Relaxed structures: PbTiO3

In PbTiO3, every Ti atom was replaced by Zr, Sn or Hf. Each began in the structure of PbTiO3, and the atoms and the lattice relaxed within its symmetry.

PbHfO3 (P4mm), held on the lattice of PbTiO3, relaxed in PBEsol (VASP):
{"group": "P4mm", "cell": {"a": 3.876, "c": 4.187}, "sites": [["Hf", "1b", 0.5, 0.5, 0.4213], ["O", "1b", 0.5, 0.5, 0.9574], ["O", "2c", 0, 0.5, 0.5185], ["Pb", "1a", 0, 0, 0.8942]]}
